Relaxed structures: InGaTe2

The amount of As in InGaTe2 was varied, by putting it in place of one Te atom in cells of 28, 16 and 8 atoms. In each cell the atoms and the lattice relaxed.

As substituting for Te in InGaTe2 (R-3m), 7.14% As, relaxed in r2SCAN (VASP):
{"group": "R3", "cell": {"a": 11.319, "c": 20.651}, "sites": [["As", "3a", 0, 0, 0.6805], ["Ga", "3a", 0, 0, 0.4293], ["Ga", "9b", 0.0503, 0.81, 0.0959], ["Ga", "9b", 0.1592, 0.4535, 0.4228], ["In", "3a", 0, 0, 0.9293], ["In", "9b", 0.0414, 0.819, 0.5984], ["In", "9b", 0.1431, 0.427, 0.9288], ["Te", "3a", 0, 0, 0.1759], ["Te", "9b", 0.0435, 0.8063, 0.8435], ["Te", "9b", 0.0486, 0.8098, 0.3487], ["Te", "9b", 0.1397, 0.4276, 0.1751], ["Te", "9b", 0.1428, 0.4273, 0.6819]]}

As substituting for Te in InGaTe2 (R-3m), 7.14% As, relaxed in PBE (VASP):
{"group": "R3", "cell": {"a": 11.407, "c": 20.876}, "sites": [["As", "3a", 0, 0, 0.0337], ["Ga", "3a", 0, 0, 0.2849], ["Ga", "9b", 0.039, 0.2145, 0.9578], ["Ga", "9b", 0.1436, 0.7169, 0.2852], ["In", "3a", 0, 0, 0.7852], ["In", "9b", 0.0496, 0.2396, 0.4521], ["In", "9b", 0.1522, 0.7072, 0.7827], ["Te", "3a", 0, 0, 0.5385], ["Te", "9b", 0.0441, 0.2393, 0.2066], ["Te", "9b", 0.049, 0.2392, 0.6989], ["Te", "9b", 0.1387, 0.7097, 0.5374], ["Te", "9b", 0.1434, 0.7155, 0.0319]]}

As substituting for Te in InGaTe2 (R-3m), 12.5% As, relaxed in r2SCAN (VASP):
{"group": "R3m", "cell": {"a": 8.47, "c": 20.734}, "sites": [["As", "3a", 0, 0, 0.7507], ["Ga", "3a", 0, 0, 0.5019], ["Ga", "9b", 0.0319, 0.5159, 0.4929], ["In", "3a", 0, 0, 0.0018], ["In", "9b", 0.1687, 0.3375, 0.3355], ["Te", "3a", 0, 0, 0.2498], ["Te", "9b", 0.0016, 0.5008, 0.7562], ["Te", "9b", 0.1675, 0.3349, 0.5807]]}

As substituting for Te in InGaTe2 (R-3m), 12.5% As, relaxed in PBE (VASP):
{"group": "R3m", "cell": {"a": 8.546, "c": 20.917}, "sites": [["As", "3a", 0, 0, 0.7502], ["Ga", "3a", 0, 0, 0.5021], ["Ga", "9b", 0.0323, 0.5161, 0.4929], ["In", "3a", 0, 0, 0.002], ["In", "9b", 0.1681, 0.3363, 0.3354], ["Te", "3a", 0, 0, 0.2489], ["Te", "9b", 0.0016, 0.5008, 0.7567], ["Te", "9b", 0.1675, 0.335, 0.5806]]}

As substituting for Te in InGaTe2 (R-3m), 25% As, relaxed in r2SCAN (VASP):
8
Lattice="-4.1664 0 0 2.0832 -3.6082 0 0 2.4055 13.7246" pbc="T T T"
Ga 0 0 0.085
Te 0 -2.405 1.731
In -2.083 -1.203 3.699
As 0 0 5.286
Ga 0 -2.405 6.516
Te -2.083 -1.203 8.423
In 0 0 10.214
Te -2.083 1.203 12.082

As substituting for Te in InGaTe2 (R-3m), 25% As, relaxed in PBE (VASP):
8
Lattice="-4.2073 0 0 2.1036 -3.6436 0 0 2.4291 13.8367" pbc="T T T"
Ga 0 0 0.079
Te 0 -2.429 1.748
In -2.104 -1.215 3.727
As 0 0 5.341
Ga 0 -2.429 6.578
Te -2.104 -1.215 8.478
In 0 0 10.295
Te -2.104 1.215 12.182
